Relaxed structures: TiWO3

Films of TiWO3 with (100) faces were cut to different thicknesses. Each has the bulk's composition, and bare surfaces. Indices refer to the conventional cell of the ordered crystal (C2/m). The in-plane lattice was held at the bulk's, and all atoms relaxed.

TiWO3 (C2/m), relaxed in PBEsol:
{"group": "C2/m", "cell": {"a": 11.113, "b": 2.813, "c": 7.123, "beta": 110.89}, "sites": [["O", "4i", 0.0206, 0.5, 0.8023], ["O", "4i", 0.1287, 0, 0.5445], ["O", "4i", 0.2036, 0, 0.1514], ["Ti", "4i", 0.1478, 0, 0.8436], ["W", "4i", 0.1679, 0.5, 0.3609]]}

The (100) surface of TiWO3 (C2/m), 5.2 Å film, relaxed in r2SCAN:
10
Lattice="2.7975 0 0 0 7.0227 0 0 0 17.7637" pbc="T T F"
O 1.399 5.688 6.52
O 0 3.294 7.564
Ti 0 5.332 7.576
W 1.399 1.799 8.069
O 0 0.162 8.531
O 1.399 4.907 9.232
W 0 3.269 9.694
O 1.399 1.775 10.2
Ti 1.399 6.76 10.188
O 0 6.403 11.243

The (100) surface of TiWO3 (C2/m), 5.2 Å film, relaxed in PBEsol:
10
Lattice="2.8131 0 0 0 7.1225 0 0 0 17.7637" pbc="T T F"
O 1.407 5.696 6.6
O 0 3.288 7.563
Ti 0 5.391 7.662
W 1.407 1.839 8.074
O 0 0.207 8.473
O 1.407 4.934 9.29
W 0 3.302 9.689
Ti 1.407 6.872 10.102
O 1.407 1.853 10.201
O 0 6.567 11.164

The (100) surface of TiWO3 (C2/m), 10.4 Å film, relaxed in r2SCAN:
20
Lattice="2.7975 0 0 0 7.0227 0 0 0 22.9551" pbc="T T F"
O 1.399 5.708 6.442
O 0 3.305 7.396
Ti 0 5.392 7.51
W 1.399 1.877 7.974
O 0 0.225 8.384
O 1.399 4.924 9.171
W 0 3.291 9.597
O 1.399 1.766 10.028
Ti 1.399 6.775 10.024
O 0 6.563 11.395
O 0 3.575 11.56
O 1.399 1.349 12.927
Ti 1.399 3.362 12.931
W 0 6.846 13.358
O 1.399 5.214 13.784
O 0 2.89 14.571
W 1.399 1.238 14.981
Ti 0 4.746 15.445
O 0 6.833 15.559
O 1.399 4.429 16.513

The (100) surface of TiWO3 (C2/m), 10.4 Å film, relaxed in PBEsol:
20
Lattice="2.8131 0 0 0 7.1225 0 0 0 22.9551" pbc="T T F"
O 1.407 5.718 6.59
O 0 3.306 7.471
Ti 0 5.434 7.66
W 1.407 1.9 8.036
O 0 0.252 8.409
O 1.407 4.933 9.286
W 0 3.305 9.665
Ti 1.407 6.86 9.98
O 1.407 1.793 10.077
O 0 6.674 11.334
O 0 3.608 11.622
O 1.407 1.366 12.878
Ti 1.407 3.422 12.975
W 0 6.977 13.29
O 1.407 5.348 13.669
O 0 2.907 14.546
W 1.407 1.259 14.919
Ti 0 4.848 15.295
O 0 6.976 15.484
O 1.407 4.564 16.365

The (100) surface of TiWO3 (C2/m), 15.6 Å film, relaxed in r2SCAN:
30
Lattice="2.7975 0 0 0 7.0227 0 0 0 28.1465" pbc="T T F"
O 1.399 5.729 6.337
O 0 3.327 7.297
Ti 0 5.41 7.404
W 1.399 1.901 7.876
O 0 0.243 8.286
O 1.399 4.943 9.067
W 0 3.31 9.502
O 1.399 1.783 9.926
Ti 1.399 6.793 9.917
O 0 6.552 11.245
O 0 3.586 11.465
O 1.399 1.372 12.784
Ti 1.399 3.373 12.836
W 0 6.901 13.24
O 1.399 5.245 13.646
O 0 2.939 14.501
W 1.399 1.283 14.906
Ti 0 4.811 15.311
O 0 6.812 15.362
O 1.399 4.598 16.681
O 1.399 1.631 16.901
Ti 0 1.391 18.23
O 0 6.401 18.221
W 1.399 4.874 18.645
O 0 3.241 19.08
O 1.399 0.918 19.86
W 0 6.283 20.271
Ti 1.399 2.774 20.743
O 1.399 4.857 20.85
O 0 2.455 21.81

The (100) surface of TiWO3 (C2/m), 15.6 Å film, relaxed in PBEsol:
30
Lattice="2.8131 0 0 0 7.1225 0 0 0 28.1465" pbc="T T F"
O 1.407 5.712 6.611
O 0 3.317 7.512
Ti 0 5.429 7.683
W 1.407 1.923 8.08
O 0 0.259 8.426
O 1.407 4.933 9.311
W 0 3.306 9.734
Ti 1.407 6.861 9.982
O 1.407 1.789 10.121
O 0 6.62 11.28
O 0 3.635 11.674
O 1.407 1.379 12.808
Ti 1.407 3.458 13.051
W 0 7.048 13.235
O 1.407 5.44 13.592
O 0 2.86 14.555
W 1.407 1.252 14.911
Ti 0 4.842 15.096
O 0 6.921 15.339
O 1.407 4.665 16.472
O 1.407 1.68 16.866
O 0 6.511 18.025
Ti 0 1.439 18.165
W 1.407 4.994 18.412
O 0 3.367 18.835
O 1.407 0.918 19.72
W 0 6.377 20.066
Ti 1.407 2.871 20.464
O 1.407 4.983 20.635
O 0 2.588 21.535

The (100) surface of TiWO3 (C2/m), 20.8 Å film, relaxed in r2SCAN:
40
Lattice="2.7975 0 0 0 7.0227 0 0 0 33.3379" pbc="T T F"
O 1.399 5.735 6.235
O 0 3.332 7.191
Ti 0 5.416 7.301
W 1.399 1.907 7.771
O 0 0.249 8.184
O 1.399 4.95 8.964
W 0 3.317 9.397
O 1.399 1.79 9.822
Ti 1.399 6.8 9.815
O 0 6.56 11.144
O 0 3.597 11.359
O 1.399 1.384 12.684
Ti 1.399 3.382 12.729
W 0 6.913 13.138
O 1.399 5.252 13.546
O 0 2.95 14.398
W 1.399 1.294 14.809
Ti 0 4.819 15.207
O 0 6.821 15.256
O 1.399 4.585 16.536
O 1.399 1.644 16.802
Ti 0 1.411 18.131
O 0 6.431 18.082
W 1.399 4.936 18.529
O 0 3.279 18.94
O 1.399 0.977 19.792
W 0 6.339 20.2
Ti 1.399 2.847 20.609
O 1.399 4.846 20.654
O 0 2.633 21.979
O 0 6.692 22.194
O 1.399 4.439 23.516
Ti 1.399 6.452 23.523
W 0 2.913 23.941
O 1.399 1.28 24.374
O 0 5.98 25.154
W 1.399 4.323 25.567
Ti 0 0.814 26.037
O 0 2.898 26.147
O 1.399 0.495 27.103

The (100) surface of TiWO3 (C2/m), 20.8 Å film, relaxed in PBEsol:
40
Lattice="2.8131 0 0 0 7.1225 0 0 0 33.3379" pbc="T T F"
O 1.407 5.724 6.616
O 0 3.322 7.51
Ti 0 5.438 7.687
W 1.407 1.928 8.08
O 0 0.266 8.432
O 1.407 4.94 9.314
W 0 3.312 9.729
Ti 1.407 6.867 9.991
O 1.407 1.798 10.122
O 0 6.635 11.291
O 0 3.638 11.671
O 1.407 1.388 12.831
Ti 1.407 3.449 13.04
W 0 7.056 13.252
O 1.407 5.436 13.595
O 0 2.877 14.568
W 1.407 1.259 14.949
Ti 0 4.85 15.11
O 0 6.92 15.352
O 1.407 4.646 16.436
O 1.407 1.672 16.902
O 0 6.521 17.986
Ti 0 1.468 18.228
W 1.407 5.059 18.389
O 0 3.441 18.77
O 1.407 0.882 19.743
W 0 6.384 20.086
Ti 1.407 2.869 20.298
O 1.407 4.93 20.507
O 0 2.681 21.667
O 0 6.805 22.047
O 1.407 4.521 23.216
Ti 1.407 6.574 23.347
W 0 3.007 23.608
O 1.407 1.379 24.024
O 0 6.052 24.905
W 1.407 4.39 25.258
Ti 0 0.881 25.651
O 0 2.996 25.828
O 1.407 0.594 26.722
